Relaxed structures from a DFT study of interstitial H in Y2O3 (Ia-3)

They can include metastable forms and reference structures, such as a clean host or a free molecule. Learned potentials proposed many of the starting structures, and made any amorphous part.

A periodic cell (HO48Y32, charge +1), relaxed in r2SCAN:
81
Lattice="0 0 -10.6087 0 10.6087 0 10.6087 0 0" pbc="T T T"
Y 7.936 2.291 -10.582
Y 2.678 3.003 -10.592
Y 0.015 5.333 -10.571
Y 5.316 5.302 -10.602
Y 7.96 7.612 -10.598
Y 2.666 8.282 -10.591
Y 0 10.585 -10.585
Y 5.316 10.601 -10.6
O 3.82 1.373 -9.567
O 6.802 3.921 -9.556
O 9.123 9.226 -9.556
O 1.506 6.682 -9.545
O 9.569 1.485 -9.222
O 1.053 3.808 -9.22
O 6.357 6.791 -9.227
O 4.272 9.105 -9.232
O 6.685 1.033 -9.111
O 3.935 4.258 -9.109
O 9.239 6.353 -9.099
O 1.386 9.557 -9.107
Y 5.32 2.654 -8.303
Y 0.01 7.946 -8.294
Y 3.012 10.595 -7.963
Y 8.292 10.599 -7.957
Y 2.324 5.305 -7.944
Y 7.622 5.297 -7.948
Y 0.007 2.646 -7.614
Y 5.312 7.946 -7.609
O 1.402 1.037 -6.795
O 9.239 4.25 -6.783
O 3.936 6.344 -6.779
O 6.685 9.556 -6.782
O 4.295 1.484 -6.693
O 6.356 3.803 -6.672
O 1.055 6.801 -6.668
O 9.554 9.086 -6.687
O 9.133 1.353 -6.339
O 1.503 3.922 -6.341
O 6.807 6.675 -6.345
O 3.817 9.225 -6.347
Y 2.741 2.338 -5.381
Y 10.6 10.519 -5.383
Y 7.957 2.971 -5.307
Y 0.015 5.314 -5.307
Y 5.327 5.309 -5.293
Y 2.672 7.614 -5.294
Y 7.946 8.281 -5.29
Y 5.308 10.586 -5.297
H 0.226 2.423 -4.366
O 6.781 1.366 -4.255
O 3.836 3.93 -4.266
O 9.118 6.651 -4.245
O 1.511 9.286 -4.244
O 0.869 1.7 -4.06
O 9.68 3.691 -3.944
O 4.272 6.795 -3.915
O 6.353 9.109 -3.916
O 3.861 1.062 -3.826
O 6.724 4.242 -3.803
O 1.386 6.365 -3.803
O 9.245 9.557 -3.822
Y 5.309 2.65 -2.992
Y 0.005 7.954 -2.98
Y 3.004 5.306 -2.645
Y 8.304 5.308 -2.631
Y 2.353 10.57 -2.601
Y 7.622 10.605 -2.648
Y 5.32 7.943 -2.3
Y 10.579 2.694 -2.123
O 9.225 1.035 -1.454
O 6.703 6.336 -1.496
O 3.924 9.564 -1.498
O 6.346 1.484 -1.375
O 4.269 3.813 -1.377
O 1.388 4.285 -1.447
O 9.574 6.8 -1.366
O 1.06 9.107 -1.364
O 1.501 1.377 -1.078
O 9.109 3.939 -1.007
O 3.825 6.68 -1.038
O 6.802 9.225 -1.041

A periodic cell (HO48Y32, charge -1), relaxed in r2SCAN:
81
Lattice="0 0 -10.6087 0 10.6087 0 10.6087 0 0" pbc="T T T"
Y 2.649 3.007 -10.593
Y 10.6 5.308 -10.588
O 3.815 1.377 -9.554
O 6.804 3.926 -9.576
O 1.484 6.696 -9.553
O 9.118 9.234 -9.572
O 9.563 1.492 -9.24
O 1.032 3.812 -9.224
O 6.341 6.793 -9.237
O 4.26 9.12 -9.23
O 6.683 1.042 -9.122
O 3.933 4.261 -9.12
O 9.223 6.366 -9.1
O 1.376 9.575 -9.108
Y 5.304 2.651 -8.294
Y 0.005 7.953 -8.284
Y 2.31 5.312 -7.961
Y 7.628 5.298 -7.954
Y 8.296 10.605 -7.963
Y 2.99 0.022 -7.935
Y 10.607 2.652 -7.619
Y 5.305 7.96 -7.618
O 1.367 1.048 -6.78
O 9.251 4.25 -6.777
O 3.938 6.356 -6.808
O 6.677 9.57 -6.794
O 4.252 1.511 -6.668
O 6.361 3.818 -6.698
O 1.053 6.776 -6.663
O 9.545 9.098 -6.69
O 9.105 1.364 -6.359
O 1.517 3.91 -6.44
O 6.813 6.688 -6.368
O 3.81 9.237 -6.35
Y 5.284 0.015 -5.302
Y 7.951 2.992 -5.313
Y 5.325 5.311 -5.31
Y 2.65 7.617 -5.306
Y 7.959 8.282 -5.3
Y 10.602 10.587 -5.312
Y 2.573 2.371 -5.212
Y 0.11 5.191 -5.194
O 6.793 1.369 -4.264
O 3.931 3.907 -4.312
O 9.136 6.659 -4.252
O 1.49 9.222 -4.273
O 0.991 1.372 -3.909
O 9.473 3.784 -3.911
H 1.441 3.86 -3.859
O 4.254 6.777 -3.937
O 6.336 9.106 -3.928
O 3.91 1.05 -3.79
O 6.689 4.27 -3.814
O 1.392 6.437 -3.787
O 9.215 9.55 -3.82
Y 5.319 2.654 -3.008
Y 10.6 7.96 -2.995
Y 7.618 0 -2.653
Y 2.929 5.207 -2.733
Y 8.293 5.304 -2.653
Y 2.295 10.593 -2.656
Y 0.094 2.731 -2.376
Y 5.279 7.934 -2.313
O 9.243 1.048 -1.51
O 6.672 6.348 -1.494
O 3.924 9.553 -1.49
O 6.359 1.488 -1.379
O 4.252 3.789 -1.395
O 1.394 4.31 -1.374
O 9.555 6.807 -1.366
O 1.04 9.117 -1.371
O 1.514 1.392 -1.051
O 3.793 6.667 -1.051
O 9.133 3.935 -1.049
O 6.79 9.228 -1.045
Y 0.002 0.019 -0.017
Y 5.299 0.003 -0.005
Y 7.978 2.312 -0.024
Y 5.287 5.301 -0.02
Y 7.95 7.616 0.001
Y 2.651 8.292 -0.001

A periodic cell (HO48Y32, atomic moments summing to 0.7 μB), relaxed in r2SCAN:
81
Lattice="0 0 -10.6087 0 10.6087 0 10.6087 0 0" pbc="T T T"
Y 2.655 2.995 -10.603
Y 10.6 5.308 -10.598
Y 7.953 7.613 -10.606
Y 5.305 10.605 -10.608
O 3.813 1.376 -9.564
O 6.799 3.924 -9.566
O 1.491 6.685 -9.562
O 9.117 9.229 -9.566
O 9.563 1.491 -9.233
O 1.041 3.81 -9.23
O 6.347 6.794 -9.231
O 4.261 9.113 -9.231
O 6.682 1.041 -9.115
O 3.929 4.259 -9.118
O 9.229 6.351 -9.11
O 1.379 9.564 -9.114
Y 5.304 2.65 -8.299
Y 0.002 7.955 -8.296
Y 2.996 0.002 -7.955
Y 2.311 5.309 -7.962
Y 7.616 5.301 -7.957
Y 8.297 10.603 -7.959
Y 10.605 2.647 -7.617
Y 5.307 7.957 -7.615
O 1.376 1.041 -6.794
O 9.238 4.255 -6.791
O 3.93 6.351 -6.802
O 6.681 9.564 -6.795
O 4.259 1.494 -6.679
O 6.351 3.812 -6.687
O 1.047 6.789 -6.675
O 9.56 9.108 -6.683
O 9.111 1.371 -6.353
O 1.503 3.918 -6.38
O 6.803 6.682 -6.352
O 3.811 9.231 -6.35
Y 5.301 -0.001 -5.304
Y 2.636 2.312 -5.29
Y 7.951 2.99 -5.311
Y 0.024 5.278 -5.28
Y 5.314 5.311 -5.31
Y 2.655 7.615 -5.307
Y 7.956 8.295 -5.302
Y 10.603 10.596 -5.313
O 6.795 1.373 -4.261
O 3.848 3.922 -4.279
O 9.121 6.673 -4.257
O 1.492 9.229 -4.263
O 1.024 1.455 -3.924
O 9.533 3.8 -3.92
H 1.432 3.866 -3.87
O 4.261 6.792 -3.928
O 6.346 9.112 -3.926
O 3.92 1.046 -3.807
O 6.683 4.261 -3.813
O 1.384 6.378 -3.802
O 9.226 9.56 -3.813
Y 5.31 2.647 -2.996
Y 10.602 7.96 -2.993
Y 2.99 5.287 -2.668
Y 7.613 10.607 -2.652
Y 8.296 5.305 -2.648
Y 2.307 10.601 -2.649
Y 0.014 2.666 -2.313
Y 5.301 7.953 -2.307
O 9.234 1.043 -1.495
O 1.38 4.277 -1.456
O 6.679 6.348 -1.493
O 3.926 9.562 -1.492
O 6.349 1.489 -1.378
O 4.257 3.806 -1.384
O 9.56 6.8 -1.374
O 1.043 9.116 -1.376
O 1.496 1.382 -1.047
O 9.119 3.926 -1.043
O 3.809 6.676 -1.046
O 6.798 9.229 -1.043
Y 0 0.001 -0.001
Y 7.957 2.306 -0.003
Y 5.303 5.302 -0.003
Y 2.653 8.297 -0.001

A periodic cell (HO96Y64, charge +1), relaxed in r2SCAN:
161
Lattice="-10.6087 -10.6087 0 -10.6087 0 -10.6087 0 -10.6087 -10.6087" pbc="T T T"
O -12.107 -11.982 -20.179
O -14.873 -14.418 -19.844
O -17.292 -16.953 -19.728
Y -13.608 -15.909 -18.562
Y -12.935 -10.608 -18.584
Y -15.919 -13.259 -18.226
Y -10.609 -7.958 -18.238
O -17.293 -14.87 -17.407
O -14.54 -11.649 -17.409
O -9.212 -9.565 -17.409
O -16.927 -19.728 -17.312
O -14.877 -17.401 -17.291
O -11.669 -12.119 -17.31
O -19.724 -17.297 -16.961
O -14.423 -14.529 -16.958
O -12.083 -9.246 -16.956
Y -10.623 -10.696 -16.005
Y -7.87 -8.266 -16.001
Y -13.268 -18.219 -15.91
Y -15.906 -15.899 -15.911
Y -10.613 -15.902 -15.909
Y -18.565 -13.604 -15.913
Y -13.281 -12.92 -15.91
H -10.363 -8.221 -15.008
O -14.447 -19.839 -14.867
O -17.402 -17.282 -14.884
O -12.105 -14.523 -14.864
O -9.102 -11.923 -14.865
O -14.421 -9.233 -14.875
O -9.732 -8.91 -14.66
O -11.655 -17.398 -14.535
O -16.96 -14.416 -14.531
O -14.868 -12.1 -14.532
O -11.563 -6.898 -14.546
O -14.541 -16.957 -14.412
O -19.844 -14.875 -14.422
O -9.229 -14.84 -14.416
O -11.974 -11.635 -14.442
O -6.758 -9.543 -14.445
Y -15.923 -18.559 -13.605
Y -10.614 -13.252 -13.6
Y -18.225 -15.906 -13.261
Y -12.919 -15.91 -13.258
Y -13.6 -10.605 -13.265
Y -3.002 -10.608 -13.261
Y -12.918 -5.298 -13.255
Y -8.271 -10.636 -13.22
Y -10.611 -18.562 -12.921
Y -15.912 -13.259 -12.915
Y -5.3 -13.268 -12.918
Y -10.652 -7.904 -12.738
O -11.995 -20.17 -12.107
O -9.23 -16.952 -12.108
O -14.535 -14.867 -12.099
O -17.291 -11.652 -12.103
O -6.694 -11.643 -12.116
O -11.994 -9.568 -12.068
O -9.233 -6.318 -12.06
O -11.649 -14.409 -11.988
O -20.177 -12.104 -11.987
O -9.557 -12.097 -11.981
O -14.869 -9.117 -11.988
O -4.274 -9.114 -11.991
O -6.354 -6.792 -11.989
O -11.655 -3.811 -11.983
O -12.103 -17.286 -11.651
O -17.409 -14.534 -11.653
O -6.792 -14.529 -11.652
O -14.413 -11.984 -11.657
O -3.822 -11.988 -11.652
O -9.116 -9.22 -11.695
O -12.119 -6.667 -11.62
Y -7.956 -18.221 -10.616
Y -15.911 -15.907 -10.608
Y -10.61 -15.912 -10.613
Y -13.263 -13.604 -10.608
Y -18.563 -12.915 -10.615
Y -7.956 -12.928 -10.595
Y -15.913 -10.614 -10.616
Y -10.614 -10.625 -10.587
Y -5.303 -10.604 -10.603
Y -13.285 -8.316 -10.582
Y -2.658 -8.293 -10.617
Y -7.943 -7.596 -10.594
Y -10.605 -5.27 -10.575
Y -13.266 -2.991 -10.607
O -9.116 -14.534 -9.564
O -12.101 -11.987 -9.56
O -17.401 -9.229 -9.573
O -6.807 -9.229 -9.57
O -14.421 -6.681 -9.564
O -3.816 -6.682 -9.566
O -9.111 -3.919 -9.554
O -9.565 -17.405 -9.234
O -14.869 -14.421 -9.229
O -16.953 -12.106 -9.235
O -6.35 -12.1 -9.236
O -11.647 -9.118 -9.224
O -1.053 -9.113 -9.234
O -9.568 -6.794 -9.223
O -11.988 -14.872 -9.115
O -9.233 -11.657 -9.111
O -14.535 -9.571 -9.113
O -3.934 -9.563 -9.121
O -6.684 -6.343 -9.111
O -11.99 -4.248 -9.107
O -9.231 -1.036 -9.118
Y -10.615 -13.266 -8.295
Y -5.306 -7.954 -8.298
Y -15.905 -7.949 -8.316
Y -10.604 -2.651 -8.311
Y -8.298 -15.907 -7.965
Y -18.211 -10.616 -7.977
Y -7.616 -10.606 -7.952
Y -2.995 -5.308 -7.959
Y -12.918 -10.611 -7.944
Y -8.298 -5.301 -7.941
Y -10.611 -7.952 -7.602
Y -5.302 -2.656 -7.614
O -14.538 -11.655 -6.788
O -9.233 -9.563 -6.794
O -1.377 -6.357 -6.794
O -11.992 -6.341 -6.792
O -6.682 -4.258 -6.786
O -9.568 -14.426 -6.682
O -11.656 -12.108 -6.678
O -6.35 -9.114 -6.683
O -4.258 -6.804 -6.682
O -9.563 -3.79 -6.675
O -6.799 -1.376 -6.352
O -6.801 -11.987 -6.35
O -12.109 -9.23 -6.339
O -9.118 -6.673 -6.337
O -3.808 -3.929 -6.35
Y -10.602 -15.903 -5.316
Y -13.263 -12.923 -5.302
Y -10.611 -10.61 -5.3
Y -5.311 -10.608 -5.304
Y -7.958 -8.297 -5.3
Y -2.658 -7.628 -5.314
Y -5.297 -5.305 -5.304
Y -7.947 -2.989 -5.301
Y -5.304 -0.013 -5.305
O -9.119 -11.99 -4.259
O -6.788 -6.679 -4.26
O -1.499 -3.955 -4.26
O -9.568 -9.116 -3.925
O -6.342 -3.809 -3.927
O -4.269 -1.494 -3.926
O -11.994 -11.664 -3.808
O -6.682 -9.562 -3.808
O -3.893 -6.356 -3.817
Y -10.609 -13.262 -2.993
Y -5.302 -7.956 -2.997
Y -8.302 -10.607 -2.652
Y -7.612 -5.301 -2.654
O -3.918 -4.267 -1.506
O -6.345 -6.793 -1.381
O -9.12 -9.229 -1.044
Y -10.613 -10.605 -0.008
Y -5.305 -5.304 -0.001

A periodic cell (HO96Y64, charge -1), relaxed in r2SCAN:
161
Lattice="-10.6087 -10.6087 0 -10.6087 0 -10.6087 0 -10.6087 -10.6087" pbc="T T T"
O -12.098 -11.986 -20.176
O -14.872 -14.424 -19.84
O -17.288 -16.952 -19.719
Y -13.59 -15.917 -18.556
Y -12.918 -10.609 -18.569
Y -15.912 -13.257 -18.223
Y -10.608 -7.958 -18.215
O -17.29 -14.868 -17.407
O -14.536 -11.65 -17.403
O -9.229 -9.565 -17.405
O -16.952 -19.72 -17.29
O -14.875 -17.4 -17.297
O -11.652 -12.102 -17.29
O -14.42 -14.536 -16.957
O -12.103 -9.232 -16.958
O -19.721 -17.291 -16.944
Y -13.271 -18.226 -15.919
Y -15.915 -15.914 -15.915
Y -18.563 -13.611 -15.913
Y -13.251 -12.932 -15.91
Y -10.611 -10.607 -15.912
Y -7.956 -8.304 -15.911
Y -10.608 -5.305 -15.912
O -14.429 -19.845 -14.87
O -17.412 -17.293 -14.872
O -12.08 -14.552 -14.861
O -9.112 -11.958 -14.878
O -14.415 -9.233 -14.873
O -11.755 -17.432 -14.518
O -16.957 -14.421 -14.533
O -14.872 -12.105 -14.537
O -9.568 -9.11 -14.533
O -11.64 -6.8 -14.535
O -14.564 -16.948 -14.417
O -19.84 -14.882 -14.417
O -9.213 -14.767 -14.395
O -11.993 -11.647 -14.426
O -6.685 -9.566 -14.418
Y -15.913 -18.567 -13.604
Y -10.615 -13.251 -13.6
Y -18.218 -15.915 -13.26
Y -12.926 -15.913 -13.263
Y -13.609 -10.613 -13.264
Y -8.3 -10.609 -13.259
Y -2.985 -10.604 -13.259
Y -12.911 -5.305 -13.259
Y -10.516 -18.487 -12.983
Y -15.914 -13.26 -12.916
Y -5.326 -13.283 -12.921
Y -10.607 -7.957 -12.914
O -11.97 -20.159 -12.119
O -14.541 -14.865 -12.102
O -17.291 -11.661 -12.098
O -6.683 -11.655 -12.102
O -11.986 -9.569 -12.106
O -9.229 -6.346 -12.107
O -9.212 -16.905 -11.971
O -11.66 -14.409 -11.975
O -20.178 -12.107 -11.984
O -9.565 -12.093 -11.982
O -14.861 -9.12 -11.987
O -4.258 -9.116 -11.987
O -6.348 -6.8 -11.989
O -11.654 -3.81 -11.986
O -12.085 -17.279 -11.654
O -6.815 -14.552 -11.667
O -3.813 -11.989 -11.655
O -9.113 -9.228 -11.652
O -12.1 -6.685 -11.652
O -17.41 -14.537 -11.648
O -14.423 -11.986 -11.65
Y -7.96 -18.209 -10.593
Y -10.618 -15.908 -10.585
Y -13.264 -13.601 -10.607
Y -18.568 -12.913 -10.605
Y -7.954 -12.929 -10.614
Y -15.92 -10.602 -10.615
Y -10.604 -10.608 -10.605
Y -5.302 -10.611 -10.607
Y -13.262 -8.301 -10.61
Y -2.63 -8.296 -10.631
Y -7.955 -7.613 -10.609
Y -10.608 -5.303 -10.61
Y -5.301 -5.309 -10.61
Y -13.265 -2.995 -10.608
O -12.102 -11.983 -9.571
O -17.402 -9.231 -9.556
O -6.798 -9.23 -9.563
O -14.417 -6.681 -9.568
O -3.805 -6.684 -9.575
O -9.122 -3.92 -9.571
O -9.117 -14.525 -9.544
O -9.574 -6.801 -9.26
O -9.568 -17.402 -9.193
O -14.875 -14.42 -9.235
O -16.954 -12.099 -9.232
O -6.35 -12.1 -9.229
O -11.657 -9.116 -9.236
O -1.039 -9.114 -9.232
O -11.995 -14.851 -9.099
O -9.229 -11.642 -9.11
O -14.536 -9.568 -9.119
O -3.924 -9.563 -9.118
O -6.677 -6.348 -9.124
O -11.986 -4.261 -9.115
O -9.232 -1.041 -9.113
Y -10.607 -13.254 -8.298
Y -15.909 -7.954 -8.305
Y -5.309 -7.959 -8.289
Y -10.605 -2.662 -8.285
Y -8.302 -15.911 -7.951
Y -18.221 -10.608 -7.958
Y -12.921 -10.61 -7.959
Y -8.296 -5.298 -7.966
Y -2.994 -5.306 -7.964
Y -7.617 -10.587 -7.935
Y -10.609 -7.955 -7.621
Y -5.303 -2.65 -7.617
O -14.539 -11.646 -6.798
O -9.243 -9.564 -6.781
O -11.97 -6.356 -6.775
O -1.373 -6.346 -6.799
O -6.671 -4.253 -6.809
O -9.567 -14.419 -6.677
O -11.671 -12.119 -6.691
O -6.363 -9.098 -6.666
O -4.24 -6.796 -6.693
O -9.557 -3.834 -6.665
O -9.09 -6.7 -6.451
O -12.113 -9.242 -6.356
O -3.795 -3.918 -6.367
O -6.797 -1.372 -6.353
O -6.8 -11.986 -6.344
Y -13.268 -12.919 -5.303
Y -10.614 -10.632 -5.314
Y -5.323 -10.591 -5.305
Y -2.647 -7.611 -5.307
Y -5.281 -5.295 -5.31
Y -7.958 -2.987 -5.304
Y -5.306 -0.004 -5.3
Y -8.035 -8.235 -5.212
Y -10.498 -5.415 -5.194
O -9.12 -12.024 -4.264
O -6.667 -6.701 -4.312
O -1.494 -3.931 -4.263
O -9.617 -9.247 -3.908
H -9.163 -6.751 -3.857
O -6.349 -3.828 -3.938
O -4.271 -1.499 -3.925
O -11.997 -11.673 -3.812
O -6.695 -9.56 -3.79
O -3.889 -6.345 -3.816
Y -10.611 -13.266 -2.998
Y -5.289 -7.953 -3.008
Y -8.313 -10.624 -2.656
Y -7.678 -5.397 -2.731
O -3.928 -4.265 -1.495
O -6.353 -6.818 -1.391
O -9.095 -9.218 -1.049
Y -10.61 -10.59 -0.018
Y -5.322 -5.304 -0.019

A periodic cell (HO96Y64, atomic moments summing to 0.7 μB), relaxed in r2SCAN:
161
Lattice="-10.6087 -10.6087 0 -10.6087 0 -10.6087 0 -10.6087 -10.6087" pbc="T T T"
O -12.102 -11.988 -20.173
O -14.869 -14.42 -19.838
O -17.29 -16.955 -19.723
Y -13.602 -15.913 -18.563
Y -12.916 -10.609 -18.565
Y -15.913 -13.261 -18.22
Y -10.608 -7.957 -18.219
O -17.291 -14.87 -17.406
O -14.533 -11.653 -17.406
O -9.23 -9.566 -17.406
O -16.955 -19.722 -17.291
O -14.871 -17.405 -17.293
O -11.651 -12.102 -17.291
O -19.723 -17.291 -16.954
O -14.419 -14.535 -16.956
O -12.102 -9.231 -16.956
Y -13.268 -18.224 -15.918
Y -15.914 -15.913 -15.913
Y -18.565 -13.607 -15.913
Y -13.259 -12.92 -15.913
Y -10.608 -10.608 -15.913
Y -7.956 -8.301 -15.912
O -14.422 -19.84 -14.87
O -17.407 -17.292 -14.87
O -12.096 -14.54 -14.869
O -9.115 -11.982 -14.871
O -14.419 -9.232 -14.87
O -11.682 -17.415 -14.529
O -16.956 -14.42 -14.534
O -14.87 -12.104 -14.535
O -9.566 -9.115 -14.534
O -11.65 -6.798 -14.535
O -14.54 -16.956 -14.42
O -19.839 -14.872 -14.419
O -9.224 -14.84 -14.411
O -11.989 -11.651 -14.421
O -6.683 -9.566 -14.419
Y -15.914 -18.566 -13.605
Y -10.614 -13.254 -13.602
Y -18.221 -15.914 -13.261
Y -12.922 -15.91 -13.259
Y -13.606 -10.611 -13.261
Y -8.301 -10.608 -13.26
Y -2.996 -10.61 -13.261
Y -12.915 -5.305 -13.26
Y -10.601 -18.558 -12.917
Y -15.914 -13.261 -12.916
Y -5.305 -13.262 -12.915
Y -10.608 -7.957 -12.916
O -11.986 -20.175 -12.102
O -9.228 -16.941 -12.067
O -14.537 -14.869 -12.102
O -17.292 -11.654 -12.101
O -6.683 -11.652 -12.102
O -11.987 -9.567 -12.103
O -9.23 -6.347 -12.103
O -11.654 -14.417 -11.984
O -20.175 -12.103 -11.986
O -9.566 -12.1 -11.986
O -14.868 -9.117 -11.987
O -4.261 -9.116 -11.987
O -6.347 -6.798 -11.988
O -11.652 -3.811 -11.987
O -12.101 -17.29 -11.651
O -17.408 -14.535 -11.65
O -6.798 -14.536 -11.651
O -14.421 -11.987 -11.651
O -3.811 -11.988 -11.651
O -9.115 -9.23 -11.651
O -12.101 -6.683 -11.652
Y -7.954 -18.22 -10.603
Y -10.616 -15.909 -10.598
Y -13.263 -13.603 -10.608
Y -18.566 -12.916 -10.607
Y -7.956 -12.917 -10.608
Y -15.914 -10.608 -10.61
Y -10.608 -10.608 -10.609
Y -5.304 -10.609 -10.608
Y -13.26 -8.301 -10.61
Y -2.651 -8.302 -10.61
Y -7.956 -7.612 -10.61
Y -10.609 -5.305 -10.609
Y -5.305 -5.305 -10.609
Y -13.261 -2.997 -10.608
O -9.117 -14.533 -9.562
O -12.102 -11.986 -9.566
O -17.405 -9.23 -9.564
O -6.797 -9.23 -9.566
O -14.418 -6.683 -9.566
O -3.81 -6.683 -9.568
O -9.117 -3.924 -9.566
O -9.566 -17.406 -9.225
O -14.871 -14.42 -9.231
O -16.956 -12.101 -9.231
O -6.346 -12.102 -9.23
O -11.653 -9.116 -9.232
O -1.042 -9.116 -9.23
O -9.567 -6.798 -9.235
O -11.989 -14.865 -9.111
O -9.23 -11.649 -9.114
O -14.535 -9.566 -9.117
O -3.926 -9.567 -9.115
O -6.681 -6.347 -9.117
O -11.987 -4.262 -9.115
O -9.23 -1.043 -9.113
Y -10.608 -13.259 -8.3
Y -15.911 -7.956 -8.301
Y -5.304 -7.957 -8.301
Y -10.609 -2.654 -8.297
Y -8.302 -15.912 -7.955
Y -18.22 -10.608 -7.956
Y -12.919 -10.609 -7.958
Y -7.611 -10.608 -7.955
Y -8.298 -5.3 -7.963
Y -2.996 -5.306 -7.958
Y -10.611 -7.958 -7.617
Y -5.304 -2.65 -7.614
O -14.536 -11.651 -6.798
O -9.232 -9.567 -6.796
O -11.982 -6.348 -6.792
O -1.377 -6.347 -6.798
O -6.68 -4.258 -6.8
O -9.566 -14.419 -6.681
O -11.656 -12.106 -6.685
O -6.347 -9.115 -6.681
O -4.258 -6.796 -6.685
O -9.565 -3.817 -6.678
O -9.107 -6.689 -6.377
O -3.807 -3.923 -6.352
O -6.797 -11.988 -6.346
O -12.104 -9.233 -6.35
O -6.797 -1.376 -6.349
Y -13.263 -12.917 -5.303
Y -10.613 -10.619 -5.312
Y -5.304 -10.609 -5.305
Y -7.964 -8.3 -5.297
Y -2.651 -7.612 -5.305
Y -10.592 -5.322 -5.287
Y -5.294 -5.297 -5.309
Y 0 -5.304 -5.304
Y -7.955 -2.991 -5.307
Y -5.305 0 -5.304
O -9.116 -11.993 -4.262
O -6.762 -6.685 -4.276
O -1.494 -3.927 -4.262
O -9.581 -9.151 -3.924
H -9.168 -6.745 -3.862
O -6.346 -3.812 -3.927
O -4.264 -1.494 -3.926
O -11.989 -11.655 -3.812
O -6.686 -9.565 -3.809
O -3.92 -6.347 -3.812
Y -10.61 -13.263 -2.997
Y -5.298 -7.959 -2.997
Y -7.613 -5.312 -2.66
Y -8.301 -10.615 -2.649
O -3.926 -4.262 -1.493
O -6.348 -6.8 -1.381
O -9.113 -9.227 -1.044
Y -5.304 -5.304 0
Y -0.001 0 0

A periodic cell (HO48Y32, charge +1), relaxed in HSE06:
81
Lattice="0 0 -10.6087 0 10.6087 0 10.6087 0 0" pbc="T T T"
Y 7.936 2.289 -10.584
Y 2.679 3.008 -10.592
Y 0.014 5.332 -10.573
Y 5.316 5.299 -10.602
Y 7.962 7.606 -10.597
Y 2.664 8.286 -10.592
Y 0.001 10.585 -10.586
Y 5.317 10.6 -10.602
O 3.821 1.373 -9.569
O 6.8 3.917 -9.554
O 9.125 9.225 -9.557
O 1.503 6.683 -9.544
O 9.569 1.482 -9.221
O 1.054 3.811 -9.22
O 6.357 6.786 -9.225
O 4.27 9.108 -9.23
O 6.688 1.034 -9.115
O 3.932 4.258 -9.111
O 9.237 6.348 -9.101
O 1.387 9.557 -9.107
Y 5.318 2.653 -8.309
Y 0.007 7.944 -8.301
Y 3.013 10.597 -7.963
Y 8.295 10.597 -7.957
Y 2.321 5.306 -7.945
Y 7.619 5.297 -7.945
Y 0.01 2.646 -7.612
Y 5.312 7.946 -7.607
O 1.403 1.037 -6.786
O 9.238 4.247 -6.779
O 3.934 6.345 -6.775
O 6.686 9.557 -6.78
O 4.292 1.482 -6.695
O 6.354 3.803 -6.677
O 1.057 6.801 -6.669
O 9.558 9.092 -6.688
O 9.136 1.358 -6.339
O 1.501 3.921 -6.341
O 6.804 6.678 -6.344
O 3.819 9.224 -6.347
Y 2.744 2.337 -5.382
Y 10.596 10.522 -5.38
Y 7.953 2.978 -5.307
Y 0.015 5.317 -5.308
Y 5.33 5.307 -5.294
Y 2.672 7.612 -5.291
Y 7.947 8.285 -5.292
Y 5.307 10.588 -5.297
H 0.239 2.4 -4.365
O 6.778 1.368 -4.255
O 3.839 3.929 -4.265
O 9.122 6.655 -4.244
O 1.507 9.288 -4.243
O 0.87 1.706 -4.049
O 9.676 3.697 -3.939
O 4.274 6.792 -3.914
O 6.353 9.112 -3.915
O 3.855 1.063 -3.827
O 6.726 4.242 -3.804
O 1.389 6.366 -3.806
O 9.243 9.558 -3.825
Y 5.309 2.65 -2.995
Y 0.005 7.955 -2.983
Y 3.009 5.308 -2.644
Y 8.308 5.308 -2.634
Y 2.352 10.565 -2.596
Y 7.617 10.605 -2.648
Y 5.322 7.941 -2.297
Y 10.571 2.699 -2.115
O 9.225 1.036 -1.452
O 6.705 6.335 -1.492
O 3.925 9.561 -1.495
O 6.346 1.481 -1.378
O 4.267 3.814 -1.38
O 1.389 4.282 -1.447
O 9.573 6.797 -1.37
O 1.06 9.11 -1.366
O 1.497 1.382 -1.085
O 9.11 3.937 -1.008
O 3.829 6.683 -1.037
O 6.801 9.221 -1.041

A periodic cell (HO48Y32, net moment 1 μB), relaxed in HSE06:
81
Lattice="0 0 -10.6087 0 10.6087 0 10.6087 0 0" pbc="T T T"
Y 2.654 2.999 -10.606
Y 10.602 5.306 -10.601
Y 7.955 7.608 -10.607
O 3.814 1.379 -9.564
O 6.796 3.921 -9.566
O 1.488 6.686 -9.563
O 9.118 9.226 -9.565
O 9.565 1.488 -9.23
O 1.043 3.813 -9.228
O 6.348 6.792 -9.228
O 4.261 9.117 -9.229
O 6.684 1.041 -9.119
O 3.925 4.258 -9.12
O 9.227 6.349 -9.114
O 1.381 9.564 -9.117
Y 5.305 2.65 -8.304
Y 0.001 7.955 -8.303
Y 2.307 5.307 -7.96
Y 7.61 5.301 -7.957
Y 3.002 10.607 -7.956
Y 8.303 10.605 -7.958
Y 10.607 2.649 -7.61
Y 5.305 7.956 -7.61
O 1.381 1.041 -6.793
O 9.232 4.257 -6.791
O 3.927 6.349 -6.797
O 6.684 9.563 -6.794
O 4.261 1.488 -6.684
O 6.35 3.814 -6.687
O 1.045 6.79 -6.681
O 9.562 9.112 -6.686
O 9.116 1.375 -6.351
O 1.497 3.919 -6.37
O 6.799 6.684 -6.351
O 3.814 9.227 -6.348
Y 2.646 2.302 -5.3
Y 7.953 2.995 -5.309
Y 0.011 5.292 -5.293
Y 5.311 5.309 -5.308
Y 2.653 7.608 -5.305
Y 7.956 8.301 -5.303
Y 5.304 10.607 -5.305
Y 10.605 10.599 -5.31
O 6.792 1.377 -4.26
O 3.839 3.921 -4.274
O 9.122 6.679 -4.259
O 1.489 9.226 -4.261
O 1.03 1.463 -3.923
O 9.543 3.805 -3.921
H 1.437 3.862 -3.866
O 4.261 6.791 -3.923
O 6.347 9.115 -3.923
O 3.92 1.043 -3.814
O 6.685 4.26 -3.815
O 1.384 6.368 -3.807
O 9.225 9.561 -3.816
Y 5.307 2.648 -3.001
Y 10.604 7.958 -2.997
Y 3 5.297 -2.658
Y 8.302 5.304 -2.65
Y 2.303 10.605 -2.65
Y 7.608 10.606 -2.652
Y 0.004 2.656 -2.303
Y 5.304 7.954 -2.302
O 9.229 1.04 -1.49
O 1.381 4.272 -1.465
O 6.683 6.347 -1.49
O 3.923 9.562 -1.49
O 6.349 1.488 -1.381
O 4.259 3.812 -1.384
O 9.561 6.795 -1.377
O 1.044 9.118 -1.379
O 1.49 1.382 -1.045
O 9.12 3.921 -1.043
O 3.814 6.682 -1.043
O 6.794 9.227 -1.043
Y 7.956 2.3 0
Y 5.304 5.303 0
Y 2.653 8.302 0
Y 5.304 10.607 0
Y 10.608 10.607 0
